Tetragonal PtZn2Ga from first principles

This crystal was built from AuZn2Ga (P4/mmm) by replacing Au by Pt.

Method
Our DFT code relaxed the cell in r2SCAN, with our DFT code's soft PAW datasets, plane waves to 500 eV, Gaussian smearing of 0.1 eV. A copy was also relaxed with the hybrid HSE06 (our DFT code).

Computing times, on virtual CPUs of a shared AMD EPYC server
Method | k-points | One run
r2SCAN (our DFT code) | 11×11×7 | 23 s on 1 CPU
r2SCAN (VASP) | 11×11×7 | not given
r2SCAN+SOC (our DFT code) | 11×11×7 | 36 s on 1 CPU
HSE06 (our DFT code) | 9×9×6 | 42 s on 2 CPUs
HISS (our DFT code) | 9×9×6 | 50 s on 2 CPUs
One run is the wall time to compute the 4-atom cell from scratch, at fixed geometry with those k-points, plus any analysis of its bands, orbitals and charges, which differs between methods.

The plasma energy is the unscreened one, from the bands' slopes on the Fermi surface, which was sampled on a fine grid of its own, and not on the k-mesh. It is not the plasmon's energy, which is shifted by transitions between bands. Among metals that have been measured, Drude fits to optical data mostly come within 10% of such values for simple and noble metals. They are up to about 40% lower for transition metals and their compounds, and lower still for strongly correlated ones. The mean over directions is a root mean square. Spin-orbit coupling can matter with Pt: in tests on metals with 5d elements, it lowered the plasma energy by 5% typically and 17% at most. The product ρλ of resistivity and mean free path follows from the Fermi surface alone, which was sampled on a fine grid of its own, and not on the k-mesh. It assumes one mean free path λ for all electrons, and gives neither ρ nor λ by itself. The smaller it is, the less resistivity a thin film's or wire's surfaces add. As a guide to real films it is rough: among metals that have been measured, fits to resistivity against thickness match it for some, and are larger for most, at times tenfold. The mean over directions is a harmonic one. Spin-orbit coupling can matter with Pt: in tests on W and Pt, it raised ρλ by 10 to 25%. HSE06 tends to make a metal's bands too wide and its moments too large, so a GGA is often nearer to measurement.

Structure
The crystal is tetragonal, P4/mmm (No. 123), with a = 3.404 Å, c = 5.126 Å. Its sites are Zn 2h (1/2, 1/2, 0.244); Ga 1b (0, 0, 1/2); Pt 1a (0, 0, 0).

Stability
At 0 K, PBEsol in our DFT code finds an imaginary vibration in a supercell of 128 atoms, which may only come from too few k-points, though HSE06 finds no imaginary vibration at the zone centre.

Properties
Formation energy (eV/atom): r2SCAN gives −0.347, HSE06 gives −0.414
Volume per atom (Å³): r2SCAN gives 14.84, HSE06 gives 15.09
Drude plasma energy (mean over directions), in eV: r2SCAN gives 6.75
Resistivity times mean free path, ρλ (mean over directions), in 10⁻¹⁶ Ω m²: r2SCAN gives 11.53

It has no band gap in r2SCAN. It has none in HSE06 or HISS either.